Relaxed structures: MoSeTe

One point defect at a time was put into MoSeTe: Se-on-Mo antisite (next to 6 Se); Mo vacancy (next to 6 Te); Te interstitial. The perfect cell has 24 atoms. Its lattice was held, and the atoms relaxed.

A neutral Se-on-Mo antisite (next to 6 Se) in MoSeTe (P-6m2), 24-atom cell, relaxed in PBE+D3(BJ) (VASP):
{"group": "Amm2", "cell": {"a": 13.215, "b": 6.766, "c": 11.719}, "sites": [["Mo", "2a", 0, 0, 0.6635], ["Mo", "2b", 0.5, 0, 0.4974], ["Mo", "2b", 0.5, 0, 0.9977], ["Mo", "4d", 0, 0.2394, 0.9118], ["Mo", "4e", 0.5, 0.2498, 0.2485], ["Se", "2a", 0, 0, 0.2306], ["Se", "4c", 0.1225, 0, 0.4961], ["Se", "4c", 0.1233, 0, 0.9962], ["Se", "8f", 0.1304, 0.2287, 0.7487], ["Te", "4c", 0.3591, 0, 0.1646], ["Te", "4c", 0.3595, 0, 0.6645], ["Te", "8f", 0.3583, 0.2499, 0.9149]]}

A neutral Mo vacancy (next to 6 Te) in MoSeTe (P-6m2), 24-atom cell, relaxed in PBE+D3(BJ) (VASP):
{"group": "P-6m2", "cell": {"a": 6.766, "c": 13.215}, "sites": [["Mo", "1b", 0, 0, 0.5], ["Mo", "3j", 0.3171, 0.1586, 0], ["Mo", "3k", 0.5, 0, 0.5], ["Se", "2h", "1/3", "2/3", 0.376], ["Se", "6n", 0.334, 0.167, 0.3757], ["Te", "2g", 0, 0, 0.1462], ["Te", "6n", 0.0142, 0.5071, 0.1358]]}

A neutral Te interstitial in MoSeTe (P-6m2), 24-atom cell, relaxed in PBE+D3(BJ) (VASP):
25
Lattice="6.7658 0 0 -3.3829 5.8594 0 0 0 13.2146" pbc="T T T"
Te 0.947 4.277 1.244
Te -0.744 1.413 1.733
Te 2.638 1.413 1.733
Te -2.436 4.346 1.748
Se 0.947 5.136 3.49
Te 0.947 0.574 5.038
Se -0.788 3.511 5.315
Se 2.682 3.511 5.315
Se 4.33 0.712 5.493
Mo 0.947 2.559 6.91
Mo 4.33 2.609 7.048
Mo -0.753 5.457 6.953
Mo 2.647 5.457 6.953
Se 0.947 0.597 8.52
Se 4.33 0.57 8.571
Se -0.697 3.533 8.582
Se 2.592 3.533 8.582
Te -0.778 1.434 11.139
Te 2.672 1.434 11.139
Te -2.436 4.332 11.144
Te 0.947 4.349 11.293
Mo 0.947 2.208 12.969
Mo -0.877 5.404 12.999
Mo 2.772 5.404 12.999
Mo 4.33 2.399 13.055
